Relaxed structures: Ta2PdS6

Sheets with different numbers of layers were taken from layered Ta2PdS6, stacked as in the bulk. Each sheet stands free in vacuum, and its atoms and in-plane lattice relaxed.

Ta2PdS6 (C2/m), relaxed in LDA (SIESTA):
{"group": "C2/m", "cell": {"a": 11.421, "b": 3.204, "c": 9.715, "beta": 114.55}, "sites": [["Pd", "2a", 0, 0, 0], ["S", "4i", 0.0077, 0, 0.2435], ["S", "4i", 0.1563, 0.5, 0.5406], ["S", "4i", 0.2231, 0, 0.1242], ["Ta", "4i", 0.1842, 0.5, 0.2912]]}

A sheet of Ta2PdS6 (C2/m), 1 layer, relaxed in rev-vdW-DF2 (VASP):
9
Lattice="3.2598 0 0 -1.6299 9.0868 0 0 0 16.6299" pbc="T T F"
S 1.63 7.626 6.476
S 0 1.97 7.039
S 1.63 4.671 7.024
Ta 0 6.36 7.862
Pd 0 0 8.315
Ta 1.63 2.727 8.768
S 0 4.416 9.606
S 1.63 7.117 9.591
S 0 1.461 10.154

A sheet of Ta2PdS6 (C2/m), 1 layer, relaxed in LDA (SIESTA):
9
Lattice="3.2001 0 0 -1.6001 8.9416 0 0 0 16.6299" pbc="T T F"
S 1.6 7.504 6.486
S 0 1.944 7.038
S 1.6 4.587 7.041
Ta 0 6.268 7.868
Pd 0 0 8.315
Ta 1.6 2.674 8.762
S 0 4.354 9.588
S 1.6 6.998 9.592
S 0 1.437 10.144

A sheet of Ta2PdS6 (C2/m), 2 layers, relaxed in rev-vdW-DF2 (VASP):
18
Lattice="3.2616 0 0 -1.6308 9.1042 0 0 0 22.4601" pbc="T T F"
S 1.631 7.656 6.47
S 0 1.98 7.018
S 1.631 4.699 7.006
Ta 0 6.385 7.85
Pd 0 0.015 8.307
Ta 1.631 2.752 8.741
S 0 4.437 9.59
S 1.631 7.143 9.579
S 0 1.494 10.128
S 0 8.647 12.332
S 1.631 2.998 12.881
S 0 5.704 12.87
Ta 1.631 7.389 13.719
Pd 1.631 1.022 14.153
Ta 0 3.756 14.61
S 0 8.161 15.442
S 1.631 5.442 15.454
S 1.631 2.486 15.99

A sheet of Ta2PdS6 (C2/m), 2 layers, relaxed in LDA (SIESTA):
18
Lattice="3.202 0 0 -1.601 8.9666 0 0 0 22.4601" pbc="T T F"
S 1.601 7.524 6.607
S 0 1.935 7.145
S 1.601 4.6 7.148
Ta 0 6.277 7.98
Pd 1.601 8.962 8.435
Ta 1.601 2.684 8.859
S 0 4.361 9.7
S 1.601 7.011 9.702
S 0 1.453 10.244
S 0 8.535 12.216
S 1.601 2.977 12.758
S 0 5.627 12.761
Ta 1.601 7.304 13.601
Pd 1.601 1.026 14.025
Ta 0 3.711 14.48
S 1.601 5.387 15.312
S 0 8.052 15.316
S 1.601 2.464 15.853
